Relaxed structures: TaO2F

In TaO2F, one Ta atom in 8 was replaced by Ti, Nb or Hf. All runs used one cell of 32 atoms, in which the atoms and the lattice relaxed.

TaO2F (Imma), relaxed in r2SCAN:
{"group": "Imma", "cell": {"a": 5.615, "b": 7.665, "c": 5.638}, "sites": [["F", "4d", 0.25, 0.25, 0.75], ["O", "4a", 0, 0, 0], ["O", "4c", 0.25, 0.25, 0.25], ["Ta", "4e", 0, 0.25, 0.0288]]}

TaO2F (Imma), relaxed in PBEsol0:
{"group": "Imma", "cell": {"a": 5.58, "b": 7.617, "c": 5.601}, "sites": [["F", "4d", 0.25, 0.25, 0.75], ["O", "4a", 0, 0, 0], ["O", "4c", 0.25, 0.25, 0.25], ["Ta", "4e", 0, 0.25, 0.0286]]}

Ti substituting for Ta in TaO2F (Imma), 1 in 8, spin-polarized, relaxed in r2SCAN:
{"group": "Fmm2", "cell": {"a": 11.203, "b": 15.293, "c": 11.224}, "sites": [["F", "8d", 0.1244, 0, 0.9988], ["F", "8d", 0.1272, 0, 0.4969], ["F", "16e", 0.1243, 0.2472, 0.2521], ["O", "8c", 0, 0.1235, 0.6331], ["O", "8c", 0, 0.1257, 0.1215], ["O", "8d", 0.1245, 0, 0.7467], ["O", "8d", 0.1249, 0, 0.2488], ["O", "16e", 0.1256, 0.245, 0.5024], ["O", "16e", 0.2429, 0.1256, 0.8714], ["Ta", "4a", 0, 0, 0.1376], ["Ta", "8b", 0.25, 0.25, 0.3912], ["Ta", "8c", 0, 0.2481, 0.6141], ["Ta", "8d", 0.2494, 0, 0.8596], ["Ti", "4a", 0, 0, 0.6376]]}

Ti substituting for Ta in TaO2F (Imma), 1 in 8, spin-polarized, relaxed in PBEsol (doubtful):
{"group": "Fmm2", "cell": {"a": 11.192, "b": 15.313, "c": 11.231}, "sites": [["F", "8d", 0.1236, 0, 0.9982], ["F", "8d", 0.1285, 0, 0.4971], ["F", "16e", 0.1242, 0.2482, 0.2522], ["O", "8c", 0, 0.1235, 0.63], ["O", "8c", 0, 0.1258, 0.1232], ["O", "8d", 0.1237, 0, 0.7479], ["O", "8d", 0.1255, 0, 0.2481], ["O", "16e", 0.1255, 0.2463, 0.5023], ["O", "16e", 0.2451, 0.1257, 0.8718], ["Ta", "4a", 0, 0, 0.137], ["Ta", "8b", 0.25, 0.25, 0.3907], ["Ta", "8c", 0, 0.2475, 0.6146], ["Ta", "8d", 0.2491, 0, 0.8597], ["Ti", "4a", 0, 0, 0.6392]]}

Ti substituting for Ta in TaO2F (Imma), 1 in 8, spin-polarized, relaxed in HSE06:
{"group": "Fmm2", "cell": {"a": 11.211, "b": 15.243, "c": 11.226}, "sites": [["F", "8d", 0.1246, 0, 0.999], ["F", "8d", 0.1274, 0, 0.4964], ["F", "16e", 0.1244, 0.2468, 0.2517], ["O", "8c", 0, 0.1231, 0.636], ["O", "8c", 0, 0.1257, 0.1214], ["O", "8d", 0.1244, 0, 0.2491], ["O", "8d", 0.1248, 0, 0.746], ["O", "16e", 0.1256, 0.2448, 0.5022], ["O", "16e", 0.242, 0.1255, 0.8705], ["Ta", "4a", 0, 0, 0.1376], ["Ta", "8b", 0.25, 0.25, 0.3911], ["Ta", "8c", 0, 0.2486, 0.613], ["Ta", "8d", 0.2488, 0, 0.3604], ["Ti", "4a", 0, 0, 0.6402]]}

Nb substituting for Ta in TaO2F (Imma), 1 in 8, relaxed in r2SCAN:
{"group": "Fmm2", "cell": {"a": 11.239, "b": 15.326, "c": 11.278}, "sites": [["F", "8d", 0.1251, 0, 0.0003], ["F", "8d", 0.1277, 0, 0.5006], ["F", "16e", 0.1247, 0.2497, 0.7494], ["Nb", "4a", 0, 0, 0.6449], ["O", "8c", 0, 0.1244, 0.624], ["O", "8c", 0, 0.1252, 0.1244], ["O", "8d", 0.1246, 0, 0.2499], ["O", "8d", 0.1249, 0, 0.7528], ["O", "16e", 0.1251, 0.2498, 0.4995], ["O", "16e", 0.2499, 0.1252, 0.8734], ["Ta", "4a", 0, 0, 0.1386], ["Ta", "8b", 0.25, 0.25, 0.3889], ["Ta", "8c", 0, 0.2498, 0.6101], ["Ta", "8d", 0.2472, 0, 0.3627]]}

Nb substituting for Ta in TaO2F (Imma), 1 in 8, relaxed in PBEsol:
{"group": "Fmm2", "cell": {"a": 11.228, "b": 15.337, "c": 11.277}, "sites": [["F", "8d", 0.1251, 0, 0.0002], ["F", "8d", 0.1277, 0, 0.5007], ["F", "16e", 0.1246, 0.2497, 0.7495], ["Nb", "4a", 0, 0, 0.6446], ["O", "8c", 0, 0.1242, 0.6238], ["O", "8c", 0, 0.1252, 0.1243], ["O", "8d", 0.1245, 0, 0.2499], ["O", "8d", 0.1247, 0, 0.7528], ["O", "16e", 0.1251, 0.2497, 0.4996], ["O", "16e", 0.2498, 0.1252, 0.8731], ["Ta", "4a", 0, 0, 0.1383], ["Ta", "8b", 0.25, 0.25, 0.3887], ["Ta", "8c", 0, 0.2497, 0.6106], ["Ta", "8d", 0.2472, 0, 0.3631]]}

Nb substituting for Ta in TaO2F (Imma), 1 in 8, relaxed in PBEsol0:
{"group": "Fmm2", "cell": {"a": 11.164, "b": 15.224, "c": 11.203}, "sites": [["F", "8d", 0.125, 0, 0.0002], ["F", "8d", 0.1276, 0, 0.5007], ["F", "16e", 0.1246, 0.2497, 0.7496], ["Nb", "4a", 0, 0, 0.6446], ["O", "8c", 0, 0.1241, 0.6239], ["O", "8c", 0, 0.1252, 0.1244], ["O", "8d", 0.1245, 0, 0.7524], ["O", "8d", 0.1247, 0, 0.2499], ["O", "16e", 0.1251, 0.2497, 0.4997], ["O", "16e", 0.2497, 0.1252, 0.8733], ["Ta", "4a", 0, 0, 0.1385], ["Ta", "8b", 0.25, 0.25, 0.389], ["Ta", "8c", 0, 0.2496, 0.6104], ["Ta", "8d", 0.2475, 0, 0.3626]]}

Nb substituting for Ta in TaO2F (Imma), 1 in 8, relaxed in HSE06:
{"group": "Fmm2", "cell": {"a": 11.232, "b": 15.283, "c": 11.282}, "sites": [["F", "8d", 0.1249, 0, 0.0002], ["F", "8d", 0.128, 0, 0.5004], ["F", "16e", 0.1246, 0.2496, 0.7495], ["Nb", "4a", 0, 0, 0.6458], ["O", "8c", 0, 0.124, 0.6239], ["O", "8c", 0, 0.1253, 0.1244], ["O", "8d", 0.1245, 0, 0.7526], ["O", "8d", 0.1246, 0, 0.2498], ["O", "16e", 0.1251, 0.2496, 0.4997], ["O", "16e", 0.2497, 0.1252, 0.8732], ["Ta", "4a", 0, 0, 0.1388], ["Ta", "8b", 0.25, 0.25, 0.3894], ["Ta", "8c", 0, 0.2496, 0.6099], ["Ta", "8d", 0.2471, 0, 0.3623]]}

Hf substituting for Ta in TaO2F (Imma), 1 in 8, spin-polarized, relaxed in r2SCAN:
{"group": "Fmm2", "cell": {"a": 11.284, "b": 15.441, "c": 11.308}, "sites": [["F", "8d", 0.1254, 0, 0.0015], ["F", "8d", 0.1283, 0, 0.497], ["F", "16e", 0.1267, 0.2461, 0.2493], ["Hf", "4a", 0, 0, 0.63], ["O", "8c", 0, 0.1238, 0.1254], ["O", "8c", 0, 0.131, 0.6331], ["O", "8d", 0.1245, 0, 0.2518], ["O", "8d", 0.128, 0, 0.7512], ["O", "16e", 0.1248, 0.2499, 0.9985], ["O", "16e", 0.2486, 0.1255, 0.8754], ["Ta", "4a", 0, 0, 0.1419], ["Ta", "8b", 0.25, 0.25, 0.3877], ["Ta", "8c", 0, 0.2492, 0.11], ["Ta", "8d", 0.2468, 0, 0.8601]]}

Hf substituting for Ta in TaO2F (Imma), 1 in 8, spin-polarized, relaxed in PBEsol:
{"group": "Fmm2", "cell": {"a": 11.274, "b": 15.449, "c": 11.307}, "sites": [["F", "8d", 0.1251, 0, 0.0013], ["F", "8d", 0.1283, 0, 0.497], ["F", "16e", 0.1267, 0.2462, 0.2493], ["Hf", "4a", 0, 0, 0.63], ["O", "8c", 0, 0.1239, 0.1259], ["O", "8c", 0, 0.1309, 0.633], ["O", "8d", 0.1246, 0, 0.2515], ["O", "8d", 0.1278, 0, 0.7511], ["O", "16e", 0.1248, 0.2497, 0.9985], ["O", "16e", 0.2489, 0.1255, 0.8755], ["Ta", "4a", 0, 0, 0.1413], ["Ta", "8b", 0.25, 0.25, 0.3873], ["Ta", "8c", 0, 0.2493, 0.1102], ["Ta", "8d", 0.2468, 0, 0.8603]]}

Hf substituting for Ta in TaO2F (Imma), 1 in 8, spin-polarized, relaxed in PBEsol0 (doubtful):
{"group": "Fmm2", "cell": {"a": 11.219, "b": 15.314, "c": 11.234}, "sites": [["F", "8d", 0.1263, 0, 0.0015], ["F", "8d", 0.1276, 0, 0.4956], ["F", "16e", 0.1269, 0.2449, 0.2496], ["Hf", "4a", 0, 0, 0.6289], ["O", "8c", 0, 0.1241, 0.1229], ["O", "8c", 0, 0.1306, 0.6392], ["O", "8d", 0.1238, 0, 0.2519], ["O", "8d", 0.129, 0, 0.7495], ["O", "16e", 0.1249, 0.247, 0.499], ["O", "16e", 0.2449, 0.1253, 0.8744], ["Ta", "4a", 0, 0, 0.1408], ["Ta", "8b", 0.25, 0.25, 0.3883], ["Ta", "8c", 0, 0.2488, 0.1103], ["Ta", "8d", 0.2485, 0, 0.86]]}

Hf substituting for Ta in TaO2F (Imma), 1 in 8, spin-polarized, relaxed in HSE06 (doubtful):
{"group": "Fmm2", "cell": {"a": 11.288, "b": 15.389, "c": 11.315}, "sites": [["F", "8d", 0.1265, 0, 0.0017], ["F", "8d", 0.1275, 0, 0.4963], ["F", "16e", 0.1269, 0.2454, 0.2494], ["Hf", "4a", 0, 0, 0.6302], ["O", "8c", 0, 0.1239, 0.1233], ["O", "8c", 0, 0.1309, 0.6368], ["O", "8d", 0.1237, 0, 0.2521], ["O", "8d", 0.1291, 0, 0.7507], ["O", "16e", 0.1249, 0.2478, 0.4986], ["O", "16e", 0.2461, 0.1253, 0.8747], ["Ta", "4a", 0, 0, 0.1416], ["Ta", "8b", 0.25, 0.25, 0.3884], ["Ta", "8c", 0, 0.2486, 0.1094], ["Ta", "8d", 0.2487, 0, 0.86]]}
